Relaxed structures: Ni2B

In Ni2B, one B atom in 8 was replaced by C, N or P. All runs used one cell of 24 atoms, in which the atoms and the lattice relaxed.

C substituting for B in Ni2B (I4/mcm), 1 in 8, relaxed in r2SCAN:
{"group": "I422", "cell": {"a": 6.937, "c": 8.501}, "sites": [["B", "2b", 0, 0, 0.5], ["B", "4c", 0, 0.5, 0], ["B", "4d", 0, 0.5, 0.25], ["B", "4e", 0, 0, 0.2667], ["C", "2a", 0, 0, 0], ["Ni", "16k", 0.0774, 0.2453, 0.1252], ["Ni", "16k", 0.0817, 0.2524, 0.624]]}

C substituting for B in Ni2B (I4/mcm), 1 in 8, relaxed in r2SCAN+rVV10:
{"group": "I422", "cell": {"a": 6.924, "c": 8.47}, "sites": [["B", "2b", 0, 0, 0.5], ["B", "4c", 0, 0.5, 0], ["B", "4d", 0, 0.5, 0.25], ["B", "4e", 0, 0, 0.266], ["C", "2a", 0, 0, 0], ["Ni", "16k", 0.0779, 0.2454, 0.1252], ["Ni", "16k", 0.0821, 0.2523, 0.6241]]}

N substituting for B in Ni2B (I4/mcm), 1 in 8, relaxed in r2SCAN:
{"group": "I422", "cell": {"a": 6.936, "c": 8.56}, "sites": [["B", "2b", 0, 0, 0.5], ["B", "4c", 0, 0.5, 0], ["B", "4d", 0, 0.5, 0.25], ["B", "4e", 0, 0, 0.277], ["N", "2a", 0, 0, 0], ["Ni", "16k", 0.0742, 0.2473, 0.1278], ["Ni", "16k", 0.0841, 0.2535, 0.6224]]}

N substituting for B in Ni2B (I4/mcm), 1 in 8, relaxed in PBEsol:
{"group": "I422", "cell": {"a": 6.926, "c": 8.532}, "sites": [["B", "2b", 0, 0, 0.5], ["B", "4c", 0, 0.5, 0], ["B", "4d", 0, 0.5, 0.25], ["B", "4e", 0, 0, 0.2746], ["N", "2a", 0, 0, 0], ["Ni", "16k", 0.0748, 0.2473, 0.1273], ["Ni", "16k", 0.084, 0.2532, 0.6227]]}

N substituting for B in Ni2B (I4/mcm), 1 in 8, relaxed in r2SCAN+rVV10:
{"group": "I422", "cell": {"a": 6.922, "c": 8.529}, "sites": [["B", "2b", 0, 0, 0.5], ["B", "4c", 0, 0.5, 0], ["B", "4d", 0, 0.5, 0.25], ["B", "4e", 0, 0, 0.2763], ["N", "2a", 0, 0, 0], ["Ni", "16k", 0.0746, 0.2472, 0.1278], ["Ni", "16k", 0.0844, 0.2534, 0.6224]]}

P substituting for B in Ni2B (I4/mcm), 1 in 8, relaxed in r2SCAN:
{"group": "I422", "cell": {"a": 7.038, "c": 8.529}, "sites": [["B", "2b", 0, 0, 0.5], ["B", "4c", 0, 0.5, 0], ["B", "4d", 0, 0.5, 0.25], ["B", "4e", 0, 0, 0.2662], ["Ni", "16k", 0.0806, 0.258, 0.129], ["Ni", "16k", 0.0824, 0.2505, 0.6234], ["P", "2a", 0, 0, 0]]}

P substituting for B in Ni2B (I4/mcm), 1 in 8, relaxed in r2SCAN+rVV10:
{"group": "I422", "cell": {"a": 7.024, "c": 8.5}, "sites": [["B", "2b", 0, 0, 0.5], ["B", "4c", 0, 0.5, 0], ["B", "4d", 0, 0.5, 0.25], ["B", "4e", 0, 0, 0.2658], ["Ni", "16k", 0.081, 0.2579, 0.129], ["Ni", "16k", 0.0827, 0.2506, 0.6235], ["P", "2a", 0, 0, 0]]}
